Relaxed structures: HfW3Mo2N6

Biaxial strain was applied to HfW3Mo2N6 in the (0001) plane. Positive strain is tensile. The atoms and the rest of the lattice relaxed, so that the only stress is the imposed one.

HfW3Mo2N6 (P-3m1), -2% biaxial strain in the (0001) plane, relaxed in PBEsol (Quantum ESPRESSO):
{"group": "P-3m1", "cell": {"a": 2.798, "c": 17.428}, "sites": [["Hf", "1a", 0, 0, 0], ["Mo", "2c", 0, 0, 0.3354], ["N", "2d", "1/3", "2/3", 0.2534], ["N", "2d", "1/3", "2/3", 0.582], ["N", "2d", "1/3", "2/3", 0.9104], ["W", "1b", 0, 0, 0.5], ["W", "2c", 0, 0, 0.1704]]}

HfW3Mo2N6 (P-3m1), -1% biaxial strain in the (0001) plane, relaxed in PBEsol (Quantum ESPRESSO):
{"group": "P-3m1", "cell": {"a": 2.826, "c": 17.321}, "sites": [["Hf", "1a", 0, 0, 0], ["Mo", "2c", 0, 0, 0.3357], ["N", "2d", "1/3", "2/3", 0.2536], ["N", "2d", "1/3", "2/3", 0.5817], ["N", "2d", "1/3", "2/3", 0.9105], ["W", "1b", 0, 0, 0.5], ["W", "2c", 0, 0, 0.1707]]}

HfW3Mo2N6 (P-3m1), +1% biaxial strain in the (0001) plane, relaxed in PBEsol (Quantum ESPRESSO):
{"group": "P-3m1", "cell": {"a": 2.883, "c": 17.116}, "sites": [["Hf", "1a", 0, 0, 0], ["Mo", "2c", 0, 0, 0.3358], ["N", "2d", "1/3", "2/3", 0.2536], ["N", "2d", "1/3", "2/3", 0.5816], ["N", "2d", "1/3", "2/3", 0.9105], ["W", "1b", 0, 0, 0.5], ["W", "2c", 0, 0, 0.1712]]}

HfW3Mo2N6 (P-3m1), +2% biaxial strain in the (0001) plane, relaxed in PBEsol (Quantum ESPRESSO):
{"group": "P-3m1", "cell": {"a": 2.912, "c": 17.018}, "sites": [["Hf", "1a", 0, 0, 0], ["Mo", "2c", 0, 0, 0.3358], ["N", "2d", "1/3", "2/3", 0.2535], ["N", "2d", "1/3", "2/3", 0.5815], ["N", "2d", "1/3", "2/3", 0.9106], ["W", "1b", 0, 0, 0.5], ["W", "2c", 0, 0, 0.1715]]}

HfW3Mo2N6 (P-3m1), +2% biaxial strain in the (0001) plane, other dimensions held, relaxed in PBEsol (Quantum ESPRESSO):
{"group": "P-3m1", "cell": {"a": 2.912, "c": 17.219}, "sites": [["Hf", "1a", 0, 0, 0], ["Mo", "2c", 0, 0, 0.3358], ["N", "2d", "1/3", "2/3", 0.2536], ["N", "2d", "1/3", "2/3", 0.5814], ["N", "2d", "1/3", "2/3", 0.9102], ["W", "1b", 0, 0, 0.5], ["W", "2c", 0, 0, 0.1714]]}
